Relaxed structures: CsBi2

In CsBi2, one Bi atom in 16 was replaced by Ge or Sb. All runs used one cell of 24 atoms, in which the atoms and the lattice relaxed.

Ge substituting for Bi in CsBi2 (Fd-3m), 1 in 16, relaxed in PBEsol (VASP):
{"group": "R-3m", "cell": {"a": 13.563, "c": 16.456}, "sites": [["Bi", "9e", 0, 0.5, 0], ["Bi", "18g", 0, 0.249, 0.5], ["Bi", "18h", 0.0817, 0.1635, 0.1594], ["Cs", "6c", 0, 0, 0.3713], ["Cs", "18h", 0.0018, 0.5009, 0.3761], ["Ge", "3a", 0, 0, 0]]}

Sb substituting for Bi in CsBi2 (Fd-3m), 1 in 16, relaxed in PBEsol (VASP):
{"group": "R-3m", "cell": {"a": 13.593, "c": 16.58}, "sites": [["Bi", "9e", 0, 0.5, 0], ["Bi", "18g", 0, 0.2498, 0.5], ["Bi", "18h", 0.0831, 0.1662, 0.1651], ["Cs", "6c", 0, 0, 0.3743], ["Cs", "18h", 0.0011, 0.5006, 0.6248], ["Sb", "3a", 0, 0, 0]]}
